Cs4Ge3S3 (Fmm2)

This crystal was modelled from Cs4Si3Te3 (Fmm2; itself made from Cs2As3 by substitution) by replacing Te by S, then replacing Si by Ge.

Method
r2SCAN: meta-GGA DFT (VASP), gave the structure
PBEsol: plane-wave DFT (GPAW), relaxed for itself
PET-OMat-S: machine-learned potential, relaxed for itself

Computing times, on virtual CPUs of a shared Intel Xeon server
Method | k-points | One run
r2SCAN (VASP) | 5×5×5 | not given
r2SCAN (GPAW) | 5×5×5 | 17 min on 8 CPUs
PBEsol (GPAW) | 5×5×5 | 3.6 min on 4 CPUs
SCAN (VASP) | 5×5×5 | not given
PET-OMat-S | n/a | under 1 s on 1 CPU
One run is the wall time to compute the 10-atom cell from scratch, at fixed geometry with those k-points, plus any analysis of its bands, orbitals and charges, which differs between methods.

A machine-learned potential finds that this structure, once disturbed, distorts and gains at least 58 meV per atom. In a related crystal, the density of states at E_F still moved on a denser k-mesh. The formation energy's elemental references include the S8 molecule. The density of states is a broadened average over interpolated bands, and can be 20% or more from the value at the Fermi level itself.

Structure
The crystal is orthorhombic (Fmm2). Its primitive cell in extended XYZ format, in Å:
10
Lattice="0 5.1961 7.9445 4.4728 0 7.9445 4.4728 5.1961 0" pbc="T T T"
Ge 2.102 5.196 9.491
Ge 6.844 5.196 9.491
Ge 4.473 5.196 2.834
S 2.166 5.196 7.28
S 6.78 5.196 7.28
S 4.473 5.196 10.338
Cs 6.709 7.794 12.414
Cs 2.236 2.598 4.469
Cs 4.473 7.695 7.923
Cs 4.473 2.697 7.923

Stability
At 0 K, PET-OMat-S finds it unstable, with imaginary vibration at the zone centre (down to 113i cm⁻¹).

Properties
Formation energy (eV/atom): r2SCAN gives −0.673, PBEsol gives −0.590, PET-OMat-S gives −0.573
Volume per atom (Å³): r2SCAN gives 36.93, PBEsol gives 35.38, PET-OMat-S gives 38.42
Density of states at E_F (states/eV per atom): r2SCAN gives 0.26, PBEsol gives 0.27

It has no band gap in r2SCAN, and the states at the Fermi level are mainly Ge p and S p.